Computed properties of Al6N2P3As (Cm)

Al6N2P3As was modelled from In6N2P3As (Cm; itself made from InP by substitution) by replacing In by Al.

r2SCAN: meta-GGA DFT (VASP), gave the structure
HSE06: hybrid DFT (VASP), at the r2SCAN geometry
PBEsol: plane-wave DFT (VASP), relaxed for itself
PET-OMat-S: machine-learned potential, relaxed for itself

Computing times, on virtual CPUs of a shared Intel Xeon server
Method | k-points | One run
r2SCAN (VASP) | 5×5×4 | not given
r2SCAN (GPAW) | 5×5×4 | 16 min on 8 CPUs
PBEsol (VASP) | 5×5×4 | not given
r2SCAN-L (VASP) | 5×5×4 | not given
HSE06 (VASP) | 3×3×2 | not given
HSE12s (VASP) | 3×3×2 | not given
PET-OMat-S | n/a | under 1 s on 1 CPU
One run is the wall time to compute the 12-atom cell from scratch, at fixed geometry with those k-points, plus any analysis of its bands, orbitals and charges, which differs between methods.

The formation energy's elemental references include orthorhombic P.

data_Al6N2P3As
_symmetry_space_group_name_H-M 'Cm'
_symmetry_Int_Tables_number 8
_cell_length_a 6.243
_cell_length_b 10.843
_cell_length_c 6.28
_cell_angle_alpha 90
_cell_angle_beta 108.96
_cell_angle_gamma 90
loop_
_atom_site_label
_atom_site_fract_x
_atom_site_fract_y
_atom_site_fract_z
N1 0.0429 0.3353 0.1259
P1 0.0387 0.1757 0.6298
P2 0.5492 0 0.6301
As1 0.0406 0 0.1164
Al1 0.2024 0.1968 0.0254
Al2 0.1679 0 0.5144
Al3 0.1501 0.3345 0.4516
Al4 0.624 0 0.0238

Property | Method and value
Band gap (eV) | r2SCAN gives 0.82, HSE06 gives 1.18, PBEsol gives 0.28
Formation energy (eV/atom) | r2SCAN gives −0.793, PBEsol gives −0.649, PET-OMat-S gives −0.657
Volume per atom (Å³) | r2SCAN gives 16.75, PBEsol gives 16.73, PET-OMat-S gives 17.11
Bulk modulus (GPa) | PET-OMat-S gives 97
Harmonic-mean hole mass (m_e) | r2SCAN gives 0.38

In r2SCAN the gap is nearly direct; the valence edge is mainly P p.

At 0 K, PET-OMat-S finds no imaginary vibration at the zone centre.